Relaxed structures: NbC

One point defect at a time was put into NbC: N interstitial; O interstitial. The perfect cell has 32 atoms. Its lattice was held, and the atoms relaxed.

A neutral N interstitial in NbC (Fm-3m), 32-atom cell, relaxed in PBE (VASP):
{"group": "R3m", "cell": {"a": 12.68, "c": 7.765}, "sites": [["C", "3a", 0, 0, 0.717], ["C", "9b", 0.0838, 0.1676, 0.4116], ["C", "9b", 0.1672, 0.3344, 0.0798], ["C", "9b", 0.1721, 0.0861, 0.0872], ["C", "18c", 0.0007, 0.2502, 0.7457], ["N", "3a", 0, 0, 0.8868], ["Nb", "3a", 0, 0, 0.2457], ["Nb", "9b", 0.0913, 0.1826, 0.9147], ["Nb", "9b", 0.1684, 0.0842, 0.5649], ["Nb", "9b", 0.1685, 0.3369, 0.5821], ["Nb", "18c", 0.0028, 0.2516, 0.2508]]}

A neutral O interstitial in NbC (Fm-3m), 32-atom cell, relaxed in PBE (VASP):
{"group": "R3m", "cell": {"a": 12.68, "c": 7.765}, "sites": [["C", "3a", 0, 0, 0.0397], ["C", "9b", 0.0005, 0.5003, 0.9983], ["C", "9b", 0.0849, 0.1698, 0.6587], ["C", "9b", 0.1682, 0.0841, 0.3323], ["C", "18c", 0.0845, 0.417, 0.665], ["Nb", "3a", 0, 0, 0.5005], ["Nb", "9b", 0.0041, 0.5021, 0.4953], ["Nb", "9b", 0.0846, 0.1692, 0.1795], ["Nb", "9b", 0.1848, 0.0924, 0.8263], ["Nb", "18c", 0.0841, 0.4151, 0.1598], ["O", "3a", 0, 0, 0.8661]]}
